Computed properties of In2CO5 (Imm2)

This crystal was modelled from Bi2CO5 (Imm2) by replacing Bi by In.

We optimised the atoms and lattice with plane-wave PBE+D3(BJ) in VASP, keeping the symmetry.

Computing times, on virtual CPUs of a shared server
Method | k-points | One run
PBE+D3(BJ) (VASP) | 10×10×10 | 4.1 min on 1 CPU
One run is the wall time to compute the 8-atom cell from scratch, at fixed geometry with those k-points, plus any analysis of its bands, orbitals and charges, which differs between methods.

A machine-learned potential finds that this structure, once disturbed, distorts and gains at least 261 meV per atom. The density of states is a broadened average over interpolated bands, and can be 20% or more from the value at the Fermi level itself. The formation energy's elemental references include diamond-cubic C.

{"space_group": "Imm2 (No. 44)", "abc_angstrom": [3.43, 4.456, 13.43], "angles": [90, 90, 90], "sites": [["C", "2b", 0, 0.5, 0.3335], ["O", "2b", 0, 0.5, 0.4282], ["O", "4d", 0, 0.2518, 0.2829], ["O", "2a", 0, 0, 0.0902], ["O", "2a", 0, 0, 0.6279], ["In", "2b", 0.5, 0, 0.1919], ["In", "2b", 0, 0.5, 0.0446]]}

Property | PBE+D3(BJ)
Formation energy (eV/atom) | −1.211
Volume per atom (Å³) | 12.83
Density of states at E_F (states/eV per atom) | 0.14

It has no band gap in PBE+D3(BJ), and the states at the Fermi level are mainly O p.